Relaxed structures: ScV2

Films of ScV2 were cut with (100), (110) or (101) faces. Each has the bulk's composition, and bare surfaces. The in-plane lattice was held at the bulk's, and all atoms relaxed.

The (100) surface of ScV2 (I4/mmm), 7.9 Å film, relaxed in r2SCAN:
15
Lattice="9.7841 0 0 0 3.2099 0 0 0 19.3379" pbc="T T F"
Sc 4.892 1.605 6.456
V 1.921 1.605 6.741
V 7.863 1.605 6.741
Sc 0 0 8.11
V 3.023 0 8.076
V 6.761 0 8.076
V 1.933 1.605 9.669
Sc 4.892 1.605 9.669
V 7.851 1.605 9.669
Sc 0 0 11.228
V 3.023 0 11.262
V 6.761 0 11.262
V 1.921 1.605 12.597
V 7.863 1.605 12.597
Sc 4.892 1.605 12.882

The (100) surface of ScV2 (I4/mmm), 7.9 Å film, relaxed in PBEsol:
15
Lattice="9.6969 0 0 0 3.1689 0 0 0 19.3379" pbc="T T F"
Sc 4.848 1.584 6.46
V 1.958 1.584 6.844
V 7.739 1.584 6.844
Sc 0 0 8.122
V 3.05 0 8.124
V 6.646 0 8.124
V 1.845 1.584 9.669
Sc 4.848 1.584 9.669
V 7.852 1.584 9.669
Sc 0 0 11.216
V 3.05 0 11.214
V 6.646 0 11.214
V 1.958 1.584 12.494
V 7.739 1.584 12.494
Sc 4.848 1.584 12.878

The (101) surface of ScV2 (I4/mmm), 9.0 Å film, relaxed in r2SCAN:
9
Lattice="3.2099 0 0 -1.6049 5.1486 0 0 0 20.8339" pbc="T T F"
V 1.605 1.351 6.796
Sc 1.605 4.233 7.363
V 0 1.915 8.38
V 1.605 0.377 9.392
Sc 1.605 3.161 10.417
V 0 0.797 11.442
V 0 4.408 12.454
Sc 1.605 2.089 13.471
V 1.605 4.972 14.038

The (101) surface of ScV2 (I4/mmm), 9.0 Å film, relaxed in PBEsol:
9
Lattice="3.1689 0 0 -1.5845 5.1008 0 0 0 20.8339" pbc="T T F"
V 1.584 1.35 6.837
Sc 1.584 4.207 7.379
V 0 1.915 8.41
V 1.584 0.355 9.396
Sc 1.584 3.132 10.417
V 0 0.808 11.437
V 0 4.349 12.424
Sc 1.584 2.057 13.454
V 1.584 4.914 13.997
